Relaxed structures: Sn2S3Se

In Sn2S3Se, a fraction x of the Se atoms was replaced by Te. Every composition used one cell of 12 atoms with 2 of these sites, and the atoms and the lattice relaxed.

Sn4S6TeSe (P1), relaxed in rVV10:
12
Lattice="0.1086 -2.2527 6.2029 3.8065 -6.6099 0.0562 7.6318 0.006 0.0686" pbc="T T T"
S 8.565 -3.842 1.537
S 2.856 -0.546 1.473
S 6.66 -0.544 1.505
Te 4.733 -3.831 1.926
Se 6.816 -5.023 4.603
S 2.97 -5.02 4.748
S 4.888 -8.319 4.777
S 8.698 -8.3 4.809
Sn 1.072 -3.894 6.203
Sn 4.872 -3.874 6.222
Sn 6.792 -7.23 6.27
Sn 10.576 -7.221 6.299

Sn4S6TeSe (P1), relaxed in HSE06+D3(BJ):
12
Lattice="0.0889 -2.172 6.0423 3.6866 -6.3967 0.0368 7.3863 0.003 0.0466" pbc="T T T"
Sn 0.932 -1.591 0.01
S 2.772 -0.531 1.431
S 6.446 -0.528 1.448
S 8.298 -3.728 1.473
Te 4.589 -3.714 1.839
Se 6.581 -4.85 4.479
S 4.712 -8.043 4.633
S 8.398 -8.023 4.65
S 2.849 -4.845 4.616
Sn 4.699 -3.746 6.038
Sn 6.559 -6.988 6.084
Sn 10.223 -6.98 6.093

Sn2S3Te (C2/m), relaxed in r2SCAN+D3(BJ):
{"group": "C2/m", "cell": {"a": 12.495, "b": 7.536, "c": 9.016, "beta": 133.56}, "sites": [["S", "4i", 0.0287, 0.5, 0.3305], ["S", "8j", 0.2197, 0.2531, 0.1674], ["Sn", "4h", 0, 0.2544, 0.5], ["Sn", "4i", 0.2492, 0, 0.0037], ["Te", "4i", 0.066, 0, 0.3341]]}

Sn2S3Te (C2/m), relaxed in rVV10:
{"group": "C2/m", "cell": {"a": 12.131, "b": 7.722, "c": 8.992, "beta": 131.83}, "sites": [["S", "4i", 0.0327, 0, 0.3286], ["S", "8j", 0.2137, 0.2456, 0.1676], ["Sn", "4h", 0, 0.2455, 0.5], ["Sn", "4i", 0.248, 0.5, 0.0041], ["Te", "4i", 0.0742, 0.5, 0.3339]]}

Sn2S3Te (C2/m), relaxed in HSE06+D3(BJ):
{"group": "C2/m", "cell": {"a": 11.954, "b": 7.454, "c": 8.778, "beta": 132.58}, "sites": [["S", "4i", 0.0321, 0.5, 0.3294], ["S", "8j", 0.2148, 0.2541, 0.1668], ["Sn", "4h", 0, 0.2539, 0.5], ["Sn", "4i", 0.2485, 0, 0.0034], ["Te", "4i", 0.0715, 0, 0.3345]]}
